Relaxed structures: CsNa2YBr6

One point defect at a time was put into CsNa2YBr6: Br-on-Na antisite (site 2 of 2); Br vacancy (site 1 of 2). The perfect cell has 30 atoms. Its lattice was held, and the atoms relaxed.

CsNa2YBr6 (R3), relaxed in HSE06 (VASP):
{"group": "R3", "cell": {"a": 7.662, "c": 21.139}, "sites": [["Br", "9b", 0.0188, 0.5721, 0.0466], ["Br", "9b", 0.022, 0.3518, 0.2023], ["Cs", "3a", 0, 0, 0.9999], ["Na", "3a", 0, 0, 0.2744], ["Na", "3a", 0, 0, 0.7937], ["Y", "3a", 0, 0, 0.466]]}

CsNa2YBr6 (R3), relaxed in PBEsol (Quantum ESPRESSO):
{"group": "R3", "cell": {"a": 7.538, "c": 20.746}, "sites": [["Br", "9b", 0.0008, 0.3141, 0.5369], ["Br", "9b", 0.0146, 0.565, 0.0446], ["Cs", "3a", 0, 0, 0.0023], ["Na", "3a", 0, 0, 0.2735], ["Na", "3a", 0, 0, 0.7958], ["Y", "3a", 0, 0, 0.465]]}

CsNa2YBr6 (R3), relaxed in r2SCAN (VASP):
{"group": "R3", "cell": {"a": 7.578, "c": 20.884}, "sites": [["Br", "9b", 0.0037, 0.3187, 0.4639], ["Br", "9b", 0.121, 0.7747, 0.289], ["Cs", "3a", 0, 0, 0.9951], ["Na", "3a", 0, 0, 0.2044], ["Na", "3a", 0, 0, 0.7259], ["Y", "3a", 0, 0, 0.5349]]}

A neutral Br-on-Na antisite (site 2 of 2) in CsNa2YBr6 (R3), 30-atom cell, relaxed in HSE06 (VASP):
30
Lattice="-7.6621 0 0 -3.831 -6.6355 0 0 0 21.1391" pbc="T T T"
Cs -0.127 -0.126 0.09
Br -2.201 -3.746 0.669
Br -5.903 -2.964 1.023
Br -3.548 -0.159 0.998
Y -3.637 -2.424 2.578
Na -7.739 -4.472 2.682
Br -1.324 -2.235 4.013
Br -4.714 -4.552 4.096
Br -10.147 -5.992 4.385
Br -4.229 -0.555 4.769
Br -3.59 -4.419 8.107
Cs -7.782 -4.341 8.148
Br -6.103 -1.314 8.103
Br -2.15 -0.689 8.098
Y -3.949 -6.566 9.79
Na -3.943 -2.138 9.79
Br -9.218 -6.434 11.366
Br -5.276 -4.575 11.363
Br -8.846 -2.087 11.358
Na -7.779 -4.376 12.935
Cs -3.94 -2.188 13.882
Br -6.275 -5.956 15.163
Br -9.876 -4.942 15.167
Br -7.173 -2.353 15.172
Na -3.95 -6.632 16.792
Y -7.787 -4.431 16.944
Br -9.017 -6.49 18.441
Br -8.971 -2.313 18.385
Br -5.423 -4.502 18.48
Na -3.972 -2.257 19.685

A neutral Br-on-Na antisite (site 2 of 2) in CsNa2YBr6 (R3), 30-atom cell, relaxed in PBEsol (Quantum ESPRESSO):
30
Lattice="-7.5377 0 0 -3.7688 -6.5278 0 0 0 20.7462" pbc="T T T"
Cs -0.128 -0.132 0.204
Br -9.657 -3.688 0.654
Br -3.55 -0.153 0.917
Br -5.828 -2.99 1.006
Y -3.579 -2.377 2.526
Na -7.633 -4.458 2.732
Br -1.269 -2.116 3.95
Br -4.659 -4.468 4.075
Br -9.964 -5.861 4.331
Br -4.037 -0.519 4.681
Br -5.983 -1.3 7.848
Br -3.545 -4.338 7.859
Br -2.12 -0.71 7.851
Cs -7.658 -4.286 8.094
Y -3.881 -6.469 9.532
Na -3.883 -2.113 9.602
Br -9.048 -6.349 11.113
Br -5.184 -4.489 11.116
Br -8.718 -2.067 11.11
Na -7.65 -4.311 12.699
Cs -3.878 -2.151 13.624
Br -9.725 -4.896 14.844
Br -6.146 -5.842 14.851
Br -7.085 -2.282 14.863
Na -3.896 -6.509 16.538
Y -7.671 -4.351 16.634
Br -8.922 -6.351 18.149
Br -8.814 -2.251 18.087
Br -5.353 -4.468 18.194
Na -3.928 -2.211 19.352

A neutral Br-on-Na antisite (site 2 of 2) in CsNa2YBr6 (R3), 30-atom cell, relaxed in r2SCAN (VASP):
30
Lattice="-7.5784 0 0 -3.7892 -6.563 0 0 0 20.8843" pbc="T T T"
Cs -0.131 -0.14 0.169
Br -9.71 -3.696 0.684
Br -5.84 -3.023 1.006
Br -3.581 -0.149 0.966
Y -3.604 -2.391 2.584
Na -7.656 -4.462 2.737
Br -1.257 -2.141 3.985
Br -4.745 -4.454 4.165
Br -10.057 -5.867 4.384
Br -4.109 -0.468 4.737
Br -3.586 -4.357 7.931
Br -5.986 -1.296 7.919
Br -2.111 -0.757 7.91
Cs -7.689 -4.322 8.008
Y -3.896 -6.511 9.617
Na -3.894 -2.13 9.686
Br -9.076 -6.391 11.2
Br -5.207 -4.506 11.205
Br -8.776 -2.087 11.201
Na -7.681 -4.328 12.748
Cs -3.896 -2.165 13.806
Br -6.119 -5.821 14.919
Br -9.756 -5.003 14.914
Br -7.201 -2.276 14.928
Na -3.909 -6.555 16.643
Y -7.71 -4.38 16.709
Br -8.93 -6.439 18.234
Br -1.343 -2.274 18.164
Br -5.351 -4.442 18.267
Na -3.943 -2.235 19.519
